Relaxed structures from a DFT study of interstitial W in GeSi (F-43m); ordered model, neutral

They can include metastable forms, forms that only their symmetry keeps from distorting, and reference structures, such as a clean host or a free molecule. Many lattices were held, and may come from another functional.

A supercell with the defect (32 Ge, 32 Si and 1 W atoms), relaxed in r2SCAN:
65
Lattice="0 11.1066 0 -11.1066 0 0 0 0 11.1066" pbc="T T T"
Ge -5.553 -0.001 -0.001
Ge -8.323 2.783 0.007
Ge -2.794 2.792 0.018
Ge -5.553 5.552 -0.001
Ge 0 5.552 -0.001
Ge -8.313 8.312 0.017
Ge -2.783 8.322 0.007
Ge 0 -0.001 0.053
Si -9.707 1.398 1.389
Si -4.168 1.379 1.392
Si -6.939 4.167 1.391
Si -1.38 4.167 1.392
Si -9.726 6.938 1.392
Si -4.168 6.938 1.391
Si -6.938 9.725 1.392
Si -1.399 9.707 1.389
Ge -8.331 -0.001 2.777
Ge -2.775 -0.001 2.777
Ge -5.553 2.774 2.777
Ge 0 2.775 2.777
Ge -8.331 5.552 2.777
Ge -2.775 5.552 2.777
Ge -5.553 8.331 2.777
Ge 0 8.33 2.777
Si -6.938 1.379 4.162
Si -1.399 1.398 4.165
Si -9.726 4.167 4.162
Si -4.168 4.167 4.162
Si -6.939 6.938 4.163
Si -1.38 6.937 4.162
Si -9.708 9.707 4.165
Si -4.168 9.725 4.162
Ge 0 -0.001 5.5
Ge -8.312 2.792 5.536
Ge -2.783 2.783 5.547
Ge -8.323 8.322 5.547
Ge -2.793 8.311 5.537
Ge -5.553 -0.001 5.555
Ge -5.553 5.552 5.555
Ge 0 5.552 5.555
Si -9.691 1.414 6.915
Si -4.165 1.398 6.931
Si -1.399 4.165 6.931
Si -9.707 6.94 6.931
Si -6.941 9.707 6.931
Si -1.415 9.69 6.915
Si -6.938 4.167 6.95
Si -4.168 6.937 6.95
Ge -8.277 -0.001 8.33
Ge -2.83 -0.001 8.33
W 0 -0.001 8.33
Ge -5.553 2.775 8.33
Ge 0 2.829 8.33
Ge -8.331 5.552 8.33
Ge -2.775 5.552 8.33
Ge -5.553 8.33 8.33
Ge 0 8.276 8.33
Si -6.941 1.398 9.729
Si -1.415 1.414 9.745
Si -9.707 4.164 9.729
Si -4.168 4.167 9.711
Si -6.938 6.938 9.71
Si -1.399 6.94 9.729
Si -9.691 9.691 9.745
Si -4.165 9.707 9.729

A supercell with the defect (108 Ge, 108 Si and 1 W atoms), relaxed in r2SCAN:
217
Lattice="0 16.6599 0 -16.6599 0 0 0 0 16.6599" pbc="T T T"
Ge -11.103 0.005 0.001
Ge -13.873 2.787 0.008
Ge -8.327 2.777 0
Ge -2.797 2.794 0.02
Ge -16.655 5.557 0.001
Ge -11.104 5.556 -0.001
Ge -5.554 5.555 -0.001
Ge -13.883 8.333 0
Ge -8.33 8.33 0
Ge -2.776 8.327 0
Ge -11.105 11.106 -0.001
Ge -5.555 11.105 -0.001
Ge -0.004 11.104 -0.001
Ge -13.866 13.863 0.02
Ge -8.333 13.884 0
Ge -2.783 13.877 0.006
Ge -5.556 16.656 -0.001
Ge -16.654 0.006 0.054
Si -15.257 1.403 1.39
Si -9.715 1.389 1.391
Si -4.173 1.379 1.396
Si -12.489 4.171 1.394
Si -6.941 4.164 1.389
Si -1.379 4.17 1.395
Si -15.271 6.944 1.391
Si -9.718 6.942 1.39
Si -4.165 6.94 1.388
Si -12.496 9.719 1.389
Si -6.943 9.717 1.389
Si -1.39 9.715 1.39
Si -15.281 12.487 1.396
Si -9.72 12.495 1.388
Si -4.17 12.49 1.393
Si -12.49 15.281 1.395
Si -6.945 15.27 1.39
Si -1.399 15.261 1.387
Ge -13.882 0.006 2.78
Ge -8.33 0 2.778
Ge -16.654 2.778 2.78
Ge -11.104 2.777 2.779
Ge -5.556 2.776 2.779
Ge -13.883 5.556 2.779
Ge -8.329 5.553 2.777
Ge -2.776 5.555 2.778
Ge -11.107 8.331 2.777
Ge -5.553 8.329 2.776
Ge 0 8.33 2.778
Ge -13.884 11.104 2.779
Ge -8.33 11.107 2.776
Ge -2.776 11.105 2.778
Ge -11.105 13.884 2.778
Ge -5.555 13.884 2.778
Ge -0.004 13.884 2.779
Ge -2.776 16.656 2.779
Si -12.494 1.39 4.169
Si -6.944 1.387 4.167
Si -1.387 1.387 4.164
Si -15.27 4.166 4.169
Si -9.718 4.165 4.167
Si -4.165 4.164 4.164
Si -12.495 6.942 4.167
Si -6.942 6.941 4.165
Si -1.389 6.942 4.166
Si -15.273 9.716 4.167
Si -9.719 9.718 4.165
Si -4.166 9.717 4.166
Si -12.496 12.495 4.164
Si -6.943 12.494 4.166
Si -1.39 12.494 4.168
Si -15.273 15.273 4.164
Si -9.718 15.271 4.166
Si -4.166 15.27 4.168
Ge -11.105 0 5.553
Ge -5.555 0 5.553
Ge 0 0 5.553
Ge -13.883 2.777 5.557
Ge -8.33 2.777 5.554
Ge -2.777 2.777 5.55
Ge -11.107 5.553 5.554
Ge -5.553 5.553 5.553
Ge 0 5.555 5.553
Ge -13.883 8.33 5.554
Ge -8.33 8.33 5.553
Ge -2.777 8.33 5.553
Ge -11.107 11.107 5.553
Ge -5.553 11.107 5.554
Ge 0 11.105 5.553
Ge -13.883 13.883 5.55
Ge -8.33 13.883 5.553
Ge -2.776 13.884 5.556
Si -15.273 1.387 6.945
Si -9.718 1.387 6.942
Si -4.167 1.389 6.939
Si -12.496 4.164 6.943
Si -6.943 4.165 6.941
Si -1.39 4.165 6.938
Si -15.272 6.942 6.941
Si -9.719 6.941 6.942
Si -4.166 6.942 6.941
Si -12.495 9.717 6.941
Si -6.942 9.718 6.942
Si -1.389 9.717 6.941
Si -15.271 12.492 6.939
Si -9.718 12.494 6.941
Si -4.165 12.495 6.943
Si -12.494 15.27 6.938
Si -6.943 15.271 6.941
Si -1.387 15.272 6.944
Ge -8.33 0 8.328
Ge -2.778 0.005 8.327
Ge -11.105 2.776 8.329
Ge -5.555 2.777 8.328
Ge -0.005 2.777 8.328
Ge -13.884 5.554 8.329
Ge -8.33 5.553 8.33
Ge -2.776 5.556 8.327
Ge -11.107 8.33 8.33
Ge -5.553 8.331 8.33
Ge 0 8.33 8.328
Ge -13.883 11.104 8.328
Ge -8.329 11.107 8.33
Ge -2.776 11.106 8.328
Ge -16.655 13.882 8.327
Ge -11.104 13.884 8.327
Ge -5.554 13.884 8.328
Ge -13.883 16.655 8.328
Si -12.49 1.378 9.713
Si -6.946 1.39 9.717
Si -1.402 1.4 9.718
Si -15.282 4.17 9.713
Si -9.72 4.164 9.719
Si -4.171 4.171 9.712
Si -12.496 6.94 9.719
Si -6.943 6.942 9.718
Si -1.39 6.945 9.718
Si -15.27 9.714 9.717
Si -9.718 9.717 9.718
Si -4.165 9.719 9.719
Si -12.489 12.489 9.712
Si -6.941 12.495 9.719
Si -1.379 12.488 9.713
Si -15.26 15.258 9.718
Si -9.715 15.27 9.718
Si -4.172 15.281 9.713
Ge -5.557 0.006 11.105
Ge 0.001 0.001 11.052
Ge -13.867 2.793 11.09
Ge -8.333 2.777 11.106
Ge -2.785 2.787 11.097
Ge -11.105 5.554 11.107
Ge -5.555 5.556 11.106
Ge -0.005 5.556 11.106
Ge -13.883 8.327 11.106
Ge -8.33 8.33 11.106
Ge -2.777 8.333 11.106
Ge -16.654 11.103 11.105
Ge -11.104 11.104 11.106
Ge -5.556 11.104 11.107
Ge -13.873 13.875 11.097
Ge -8.327 13.883 11.106
Ge -2.797 13.863 11.089
Ge -11.104 16.655 11.106
Si -15.248 1.412 12.471
Si -9.721 1.387 12.497
Si -4.167 1.403 12.48
Si -12.49 4.17 12.505
Si -6.946 4.166 12.493
Si -1.402 4.165 12.483
Si -15.273 6.939 12.497
Si -9.718 6.942 12.496
Si -4.167 6.944 12.494
Si -12.494 9.714 12.493
Si -6.944 9.716 12.496
Si -1.387 9.72 12.496
Si -15.257 12.493 12.48
Si -9.715 12.492 12.494
Si -4.172 12.487 12.505
Si -1.416 15.244 12.466
Si -12.495 15.258 12.483
Si -6.94 15.273 12.496
W -16.656 0.004 13.879
Ge -13.828 0.001 13.882
Ge -8.33 0 13.883
Ge -2.831 0.006 13.877
Ge -11.104 2.777 13.888
Ge -5.557 2.778 13.877
Ge 0.001 2.832 13.882
Ge -13.883 5.556 13.888
Ge -8.33 5.555 13.883
Ge -2.778 5.557 13.878
Ge -11.105 8.33 13.883
Ge -5.555 8.33 13.883
Ge 0 8.33 13.883
Ge -13.882 11.103 13.877
Ge -8.33 11.105 13.883
Ge -2.776 11.104 13.888
Ge -16.654 13.829 13.877
Ge -11.103 13.882 13.878
Ge -5.556 13.884 13.888
Si -12.495 1.4 15.285
Si -6.94 1.387 15.27
Si -1.416 1.417 15.299
Si -15.26 4.165 15.285
Si -9.715 4.165 15.274
Si -4.172 4.17 15.262
Si -12.494 6.945 15.274
Si -6.943 6.942 15.272
Si -1.387 6.939 15.271
Si -15.273 9.72 15.27
Si -9.718 9.717 15.272
Si -4.166 9.715 15.273
Si -12.49 12.488 15.262
Si -6.945 12.494 15.273
Si -1.399 12.496 15.282
Si -15.243 15.244 15.299
Si -9.721 15.272 15.271
Si -4.164 15.261 15.282

A supercell with the defect (32 Ge, 32 Si and 1 W atoms), relaxed in HSE06 with r2SCAN's correction to the forces for the k-mesh:
65
Lattice="0 11.0927 0 -11.0927 0 0 0 0 11.0927" pbc="T T T"
Ge 0 0 0.049
Ge -8.313 2.78 0.005
Ge -2.79 2.791 0.016
Ge -8.301 8.303 0.016
Ge -2.779 8.314 0.006
Si -9.697 1.396 1.386
Si -4.163 1.377 1.39
Si -6.931 4.162 1.39
Si -1.379 4.162 1.39
Si -9.716 6.93 1.39
Si -4.164 6.93 1.39
Si -6.931 9.714 1.39
Si -1.398 9.695 1.386
Ge -8.322 0 2.772
Ge -2.77 0 2.772
Ge -5.545 2.772 2.772
Ge 0 2.771 2.772
Ge -8.321 5.548 2.772
Ge -2.771 5.547 2.772
Ge -5.546 8.322 2.773
Ge 0 8.323 2.772
Si -6.93 1.376 4.157
Si -1.398 1.395 4.162
Si -9.716 4.162 4.157
Si -4.163 4.162 4.158
Si -6.931 6.93 4.158
Si -1.379 6.929 4.157
Si -9.698 9.696 4.162
Si -4.163 9.714 4.158
Ge -5.546 0 5.548
Ge 0 0 5.497
Ge -8.299 2.793 5.526
Ge -2.779 2.78 5.54
Ge -5.545 5.548 5.547
Ge 0 5.547 5.548
Ge -8.313 8.314 5.54
Ge -2.789 8.303 5.528
Si -9.679 1.414 6.906
Si -4.16 1.396 6.924
Si -6.93 4.162 6.943
Si -1.397 4.158 6.924
Si -9.697 6.933 6.924
Si -4.163 6.93 6.942
Si -6.935 9.696 6.924
Si -1.414 9.678 6.909
Ge -8.271 0.001 8.319
Ge -2.823 0 8.32
W 0 0 8.319
Ge -5.546 2.771 8.32
Ge 0 2.822 8.319
Ge -8.322 5.547 8.319
Ge -2.77 5.547 8.319
Ge -5.546 8.323 8.319
Ge 0 8.27 8.32
Si -6.935 1.395 9.717
Si -1.414 1.41 9.734
Si -9.698 4.158 9.717
Si -4.163 4.162 9.698
Si -6.93 6.929 9.698
Si -1.398 6.933 9.717
Si -9.682 9.679 9.734
Si -4.16 9.695 9.717
Ge -5.546 0 11.09
Ge -5.546 5.547 11.09
Ge 0 5.547 11.09

A supercell with the defect (32 Ge, 32 Si and 1 W atoms), relaxed in PBEsol with r2SCAN's correction to the forces for the k-mesh:
65
Lattice="0 11.1205 0 -11.1205 0 0 0 0 11.1205" pbc="T T T"
Ge 0.001 0.001 0.044
Ge -8.331 2.789 0.008
Ge -2.8 2.801 0.02
Ge -8.319 8.32 0.02
Ge -2.788 8.332 0.008
Si -9.72 1.4 1.387
Si -4.174 1.379 1.394
Si -6.948 4.173 1.394
Si -1.38 4.173 1.394
Si -9.742 6.946 1.394
Si -4.174 6.946 1.394
Si -6.947 9.741 1.394
Si -1.402 9.719 1.387
Ge -8.344 0.001 2.78
Ge -2.775 0.001 2.78
Ge -5.56 2.779 2.78
Ge 0.001 2.777 2.78
Ge -8.341 5.561 2.78
Ge -2.778 5.561 2.78
Ge -5.56 8.342 2.78
Ge 0.001 8.345 2.78
Si -6.947 1.379 4.167
Si -1.402 1.4 4.174
Si -9.742 4.173 4.167
Si -4.174 4.173 4.167
Si -6.948 6.946 4.167
Si -1.38 6.946 4.167
Si -9.72 9.719 4.174
Si -4.174 9.741 4.167
Ge 0.001 0.001 5.515
Ge -8.319 2.801 5.539
Ge -2.8 8.32 5.539
Ge -5.56 0.001 5.564
Ge -2.788 2.789 5.551
Ge -5.56 5.561 5.561
Ge 0.001 5.561 5.564
Ge -8.331 8.332 5.551
Si -9.7 1.421 6.92
Si -4.168 1.4 6.94
Si -1.402 4.166 6.94
Si -9.72 6.953 6.94
Si -6.954 9.719 6.94
Si -1.422 9.699 6.92
Si -6.947 4.173 6.962
Si -4.174 6.946 6.962
Ge -8.295 0.001 8.34
Ge -2.824 0.001 8.34
W 0 0 8.34
Ge -5.56 2.777 8.34
Ge 0.001 2.825 8.34
Ge -8.344 5.561 8.34
Ge -2.775 5.561 8.34
Ge -5.56 8.345 8.34
Ge 0.001 8.296 8.34
Si -6.954 1.4 9.742
Si -9.72 4.166 9.742
Si -4.174 4.173 9.72
Si -6.947 6.946 9.72
Si -1.402 6.953 9.742
Si -4.168 9.719 9.742
Si -1.422 1.421 9.762
Si -9.7 9.699 9.762
Ge -5.56 0.001 11.116
Ge -5.56 5.561 11.119
Ge 0.001 5.561 11.116
